Relaxed structures: HfSe2

In HfSe2, one Hf atom in 9 was replaced by Ti, Nb or Ta. All runs used one cell of 27 atoms, in which the atoms and the lattice relaxed.

Ti substituting for Hf in HfSe2 (P-3m1), 1 in 9, relaxed in PBE+D3(BJ):
{"group": "R-3m", "cell": {"a": 11.115, "c": 18.328}, "sites": [["Hf", "6c", 0, 0, 0.3326], ["Hf", "18f", 0, 0.3316, 0], ["Se", "18h", 0.1074, 0.2147, 0.9152], ["Se", "18h", 0.1105, 0.5552, 0.9132], ["Se", "18h", 0.1111, 0.2222, 0.5801], ["Ti", "3a", 0, 0, 0]]}

Nb substituting for Hf in HfSe2 (P-3m1), 1 in 9, spin-polarized, relaxed in PBE+D3(BJ):
{"group": "R-3m", "cell": {"a": 11.05, "c": 18.372}, "sites": [["Hf", "6c", 0, 0, 0.3333], ["Hf", "18f", 0, 0.3319, 0], ["Nb", "3a", 0, 0, 0], ["Se", "18h", 0.1085, 0.217, 0.913], ["Se", "18h", 0.1104, 0.5552, 0.2462], ["Se", "18h", 0.1107, 0.5554, 0.9129]]}

Ta substituting for Hf in HfSe2 (P-3m1), 1 in 9, relaxed in PBE+D3(BJ):
{"group": "R-3m", "cell": {"a": 11.056, "c": 18.396}, "sites": [["Hf", "6c", 0, 0, 0.3336], ["Hf", "18f", 0, 0.3329, 0], ["Se", "18h", 0.1077, 0.2155, 0.9136], ["Se", "18h", 0.1103, 0.5552, 0.2463], ["Se", "18h", 0.111, 0.5555, 0.913], ["Ta", "3a", 0, 0, 0]]}
